Relaxed structures: Cd3Hg5Te8

In Cd3Hg5Te8, one Te atom in 16 (site 6 of 8) was replaced by P or Bi. All runs used one cell of 32 atoms, in which the atoms and the lattice relaxed.

Cd3Hg5Te8 (Cm), relaxed in r2SCAN+D3(BJ)-ATM:
{"group": "Cm", "cell": {"a": 30.276, "b": 4.624, "c": 8.007, "beta": 95.04}, "sites": [["Cd", "2a", 0.0002, 0, 0.0003], ["Cd", "2a", 0.0003, 0.5, 0.5001], ["Cd", "2a", 0.2502, 0.5, 0.2496], ["Hg", "2a", 0.1249, 0.5, 0.8751], ["Hg", "2a", 0.125, 0, 0.375], ["Hg", "2a", 0.2501, 0, 0.7496], ["Hg", "2a", 0.375, 0, 0.1249], ["Hg", "2a", 0.3752, 0.5, 0.6251], ["Te", "2a", 0.0308, 0.5, 0.8438], ["Te", "2a", 0.0309, 0, 0.3437], ["Te", "2a", 0.1562, 0, 0.7189], ["Te", "2a", 0.1564, 0.5, 0.2189], ["Te", "2a", 0.2811, 0, 0.0941], ["Te", "2a", 0.2813, 0.5, 0.593], ["Te", "2a", 0.4064, 0.5, 0.9689], ["Te", "2a", 0.4065, 0, 0.4688]]}

Cd3Hg5Te8 (started in Cm), relaxed in HISS:
32
Lattice="-0.7038 4.6114 7.9582 0.7027 4.613 -7.9592 -15.1 2.3079 0.0015" pbc="T T T"
Te -4.214 4.614 -5.721
Hg -10.882 6.92 -4.976
Te -8.075 6.92 -4.726
Cd 0.349 2.306 -3.98
Te -11.933 4.614 -3.73
Hg -3.513 4.613 -2.986
Te -0.702 4.613 -2.738
Cd -7.377 2.307 -1.986
Cd -7.377 6.919 -1.986
Te -4.561 2.307 -1.74
Te -4.561 6.919 -1.741
Hg -11.237 4.614 -0.993
Hg -11.238 9.226 -0.993
Te -8.429 4.613 -0.744
Te -8.429 9.226 -0.744
Cd -0.007 4.612 -0.002
Te -12.289 6.92 0.25
Te -12.288 2.308 0.25
Hg -3.866 2.307 0.995
Hg -3.866 6.919 0.995
Te -1.055 2.306 1.244
Te -1.055 6.918 1.244
Hg -7.729 4.612 1.99
Hg -7.729 9.225 1.989
Te -4.917 4.613 2.238
Hg -11.586 6.919 2.983
Te -8.779 6.919 3.233
Cd -0.354 2.306 3.979
Te -12.637 4.613 4.229
Hg -4.216 4.612 4.972
Te -1.406 4.612 5.221
Cd -0.71 4.611 7.957

Cd3Hg5Te8 (started in Cm), relaxed in HSE06:
32
Lattice="-0.7065 4.6412 8.0072 0.7058 4.6405 -8.0069 -15.1789 2.3215 0.0004" pbc="T T T"
Hg -7.06 4.641 -6.004
Te -4.232 4.641 -5.755
Hg -10.938 6.962 -5.005
Te -8.116 6.961 -4.752
Te -12.001 4.641 -3.754
Hg -3.53 4.641 -3.002
Te -0.704 4.641 -2.752
Cd -7.421 2.321 -1.998
Cd -7.422 6.962 -1.998
Te -4.59 2.321 -1.752
Te -4.59 6.962 -1.752
Hg -11.294 4.642 -1
Hg -11.295 9.283 -1
Te -8.47 4.641 -0.749
Te -8.471 9.282 -0.749
Cd -0.007 4.641 -0.001
Te -12.355 2.321 0.251
Te -12.355 6.962 0.251
Hg -3.883 2.321 0.998
Hg -3.883 6.962 0.998
Te -1.057 2.32 1.251
Te -1.057 6.961 1.252
Hg -7.766 4.641 2.003
Te -4.938 4.642 2.252
Hg -11.644 6.962 3.002
Te -8.822 6.962 3.255
Cd -0.36 2.321 4.003
Cd -0.36 6.961 4.003
Te -12.707 4.642 4.253
Hg -4.236 4.641 5.006
Te -1.41 4.641 5.255
Cd -0.713 4.641 8.006

P substituting for Te (site 6 of 8) in Cd3Hg5Te8 (Cm), 1 in 16, relaxed in r2SCAN:
32
Lattice="-0.7004 4.627 7.9328 0.7068 4.5863 -7.9086 -15.1549 2.2929 0.0034" pbc="T T T"
Te -4.32 4.583 -5.707
Hg -10.852 6.891 -4.88
Te -8.043 6.891 -4.76
Te -11.948 4.537 -3.741
Hg -3.505 4.607 -3
Te -0.677 4.597 -2.712
Cd -7.463 6.9 -1.996
Te -4.627 2.295 -1.776
Te -4.607 6.895 -1.726
Hg -11.239 4.63 -1.003
Hg -11.243 9.178 -0.989
Te -8.43 4.582 -0.694
Te -8.43 9.216 -0.687
Cd -15.126 2.305 0.002
Cd -15.128 6.892 0.036
Te -12.317 2.296 0.255
Te -12.31 6.897 0.325
Hg -3.94 2.306 0.971
Hg -3.88 6.915 1.029
Te -1.099 2.299 1.231
Te -1.053 6.915 1.245
Hg -7.938 4.916 2.147
Te -5.029 4.61 2.205
Hg -7.928 8.914 2.155
Hg -11.236 6.905 3.016
P -8.794 6.913 3.332
Cd -15.481 4.616 3.955
Cd -15.469 9.211 3.976
Te -12.659 4.652 4.177
Hg -4.237 4.609 4.915
Te -1.41 4.618 5.199
Cd -8.172 6.924 5.808

P substituting for Te (site 6 of 8) in Cd3Hg5Te8 (Cm), 1 in 16, relaxed in PBEsol:
32
Lattice="-0.6954 4.5717 7.8574 0.6997 4.5427 -7.8402 -15.0161 2.2718 0.0024" pbc="T T T"
Te -4.281 4.538 -5.652
Hg -10.763 6.823 -4.849
Te -7.975 6.823 -4.718
Te -11.838 4.494 -3.706
Hg -3.473 4.553 -2.965
Te -0.672 4.551 -2.692
Cd -7.398 6.83 -1.978
Te -4.596 2.274 -1.755
Te -4.572 6.824 -1.716
Hg -11.134 4.581 -0.991
Hg -11.138 9.082 -0.983
Te -8.35 4.53 -0.69
Te -8.351 9.128 -0.686
Cd -14.988 2.282 0.001
Cd -14.986 6.822 0.028
Te -12.206 2.274 0.25
Te -12.198 6.827 0.319
Hg -3.902 2.279 0.965
Hg -3.849 6.839 1.009
Te -1.089 2.275 1.219
Te -1.048 6.84 1.23
Hg -7.845 4.843 2.118
Hg -7.839 8.837 2.124
Te -4.983 4.561 2.189
Hg -11.155 6.834 2.986
P -8.719 6.839 3.275
Cd -15.336 4.567 3.916
Cd -15.326 9.111 3.933
Te -12.543 4.605 4.139
Hg -4.2 4.562 4.879
Te -1.4 4.565 5.15
Cd -8.105 6.847 5.726

P substituting for Te (site 6 of 8) in Cd3Hg5Te8 (Cm), 1 in 16, relaxed in r2SCAN+D3(BJ)-ATM:
32
Lattice="-0.6954 4.6105 7.8939 0.7037 4.5599 -7.8639 -15.0827 2.279 0.0035" pbc="T T T"
Te -4.302 4.557 -5.675
Hg -10.797 6.853 -4.849
Te -7.999 6.854 -4.736
Cd -14.698 4.557 -3.935
Te -11.891 4.509 -3.721
Hg -3.484 4.584 -2.981
Te -0.672 4.573 -2.694
Cd -7.428 6.865 -1.985
Te -4.605 2.281 -1.769
Te -4.586 6.859 -1.713
Hg -11.185 4.606 -0.996
Hg -11.188 9.133 -0.979
Te -8.387 4.558 -0.685
Te -8.387 9.17 -0.677
Cd -15.052 2.292 0.003
Cd -15.054 6.856 0.041
Te -12.257 2.282 0.255
Te -12.25 6.862 0.328
Hg -3.923 2.296 0.964
Hg -3.861 6.883 1.03
Te -1.096 2.287 1.226
Te -1.048 6.883 1.242
Hg -7.9 4.895 2.138
Hg -7.887 8.873 2.149
Te -5.008 4.588 2.194
Hg -11.183 6.872 3.004
P -8.75 6.881 3.323
Cd -15.407 4.595 3.936
Te -12.599 4.631 4.155
Hg -4.217 4.588 4.891
Te -1.404 4.599 5.175
Cd -8.131 6.895 5.785

P substituting for Te (site 6 of 8) in Cd3Hg5Te8 (Cm), 1 in 16, relaxed in HSE06:
32
Lattice="-0.7078 4.6001 7.9313 0.704 4.607 -7.9356 -15.1238 2.3082 0.0037" pbc="T T T"
Te -4.304 4.6 -5.719
Hg -10.842 6.914 -4.914
Te -8.037 6.912 -4.778
Te -11.913 4.567 -3.746
Hg -3.504 4.608 -3.009
Te -0.683 4.605 -2.731
Cd -7.453 6.909 -2.011
Te -4.619 2.307 -1.775
Te -4.599 6.904 -1.748
Hg -11.221 4.637 -1.006
Hg -11.232 9.186 -1.01
Te -8.419 4.589 -0.707
Te -8.425 9.23 -0.711
Cd -15.106 2.317 0.005
Cd -15.108 6.902 0.019
Te -12.292 2.31 0.257
Te -12.286 6.909 0.308
Hg -3.945 2.299 0.968
Hg -3.887 6.907 1.001
Te -1.107 2.299 1.231
Te -1.066 6.908 1.231
Hg -7.898 4.893 2.127
Hg -7.905 8.924 2.122
Te -5.011 4.609 2.209
Hg -11.234 6.91 3.002
P -8.781 6.908 3.289
Cd -15.451 4.614 3.955
Cd -15.445 9.205 3.961
Te -12.626 4.652 4.184
Hg -4.235 4.599 4.923
Te -1.415 4.602 5.196
Cd -8.17 6.906 5.773

Bi substituting for Te (site 6 of 8) in Cd3Hg5Te8 (Cm), 1 in 16, spin-polarized, relaxed in r2SCAN:
32
Lattice="-0.7097 4.6338 8.0061 0.709 4.6328 -8.0056 -15.3293 2.3181 -0.007" pbc="T T T"
Te -4.281 4.667 -5.794
Hg -11.077 6.949 -4.954
Te -8.224 6.951 -4.794
Cd 0.316 2.327 -4.013
Cd 0.339 6.938 -3.977
Te -12.183 4.612 -3.796
Hg -3.606 4.659 -3.037
Te -0.761 4.632 -2.759
Cd -7.5 6.947 -2.044
Cd -7.397 2.321 -1.79
Te -4.587 2.313 -1.733
Te -4.673 6.953 -1.744
Hg -11.487 4.64 -1.053
Hg -11.46 9.26 -1.052
Te -8.61 4.656 -0.763
Te -8.596 9.245 -0.762
Cd -0.004 4.653 -0.026
Te -12.507 6.957 0.234
Te -12.467 2.311 0.255
Hg -3.776 2.316 1.005
Hg -3.919 6.95 1.026
Te -1.077 6.956 1.236
Te -0.976 2.311 1.253
Hg -7.845 4.696 2
Hg -7.848 9.21 2.002
Te -4.985 4.598 2.215
Hg -11.612 6.957 2.969
Bi -8.862 6.952 3.398
Te -12.872 4.658 4.216
Hg -4.286 4.607 4.97
Te -1.44 4.634 5.246
Cd -16.004 6.932 7.974

Bi substituting for Te (site 6 of 8) in Cd3Hg5Te8 (Cm), 1 in 16, spin-polarized, relaxed in PBEsol:
32
Lattice="-0.7181 4.5762 7.9615 0.718 4.572 -7.959 -15.1514 2.2873 0.026" pbc="T T T"
Te -4.217 4.605 -5.741
Hg -10.92 6.858 -4.917
Te -8.103 6.86 -4.751
Cd 0.325 2.297 -3.99
Cd 0.345 6.849 -3.955
Te -12.026 4.559 -3.736
Hg -3.559 4.592 -3.005
Te -0.744 4.571 -2.737
Cd -7.418 6.858 -2.017
Cd -7.333 2.29 -1.809
Te -4.54 2.282 -1.71
Te -4.615 6.864 -1.721
Hg -11.325 4.582 -1.014
Hg -11.304 9.14 -1.011
Te -8.496 4.595 -0.73
Te -8.484 9.126 -0.73
Cd -0.006 4.592 -0.028
Te -12.319 2.281 0.28
Te -12.362 6.866 0.262
Hg -3.752 2.287 0.995
Hg -3.881 6.861 1.019
Te -1.065 6.867 1.237
Te -0.972 2.283 1.253
Hg -7.751 4.645 1.998
Hg -7.754 9.082 2
Te -4.928 4.541 2.224
Hg -11.536 6.867 2.979
Bi -8.789 6.862 3.394
Te -12.725 4.591 4.23
Hg -4.245 4.556 4.958
Te -1.429 4.576 5.225
Cd -15.836 6.847 7.966

Bi substituting for Te (site 6 of 8) in Cd3Hg5Te8 (Cm), 1 in 16, spin-polarized, relaxed in r2SCAN+D3(BJ)-ATM:
32
Lattice="-0.705 4.6104 7.9633 0.7041 4.6101 -7.9633 -15.2612 2.3069 -0.0102" pbc="T T T"
Te -4.266 4.65 -5.768
Hg -11.036 6.916 -4.926
Te -8.195 6.918 -4.773
Cd 0.337 6.905 -3.95
Te -12.133 4.583 -3.782
Hg -3.592 4.636 -3.025
Te -0.759 4.608 -2.744
Cd -7.466 6.911 -2.04
Cd -7.361 2.311 -1.771
Te -4.564 2.303 -1.72
Te -4.656 6.918 -1.735
Hg -11.407 9.212 -1.05
Hg -11.447 4.619 -1.05
Te -8.582 4.634 -0.767
Te -8.559 9.196 -0.763
Cd -0.002 4.634 -0.026
Cd -15.225 11.504 -0.039
Te -12.45 6.925 0.237
Te -12.412 2.297 0.253
Hg -3.742 2.304 1.001
Hg -3.908 6.915 1.023
Te -0.958 2.299 1.248
Te -1.078 6.922 1.228
Hg -7.813 4.664 1.976
Hg -7.815 9.172 1.985
Te -4.968 4.57 2.198
Hg -11.54 6.925 2.954
Bi -8.8 6.916 3.384
Cd -0.393 6.925 3.97
Te -12.813 4.644 4.189
Hg -4.275 4.585 4.941
Te -1.441 4.611 5.217
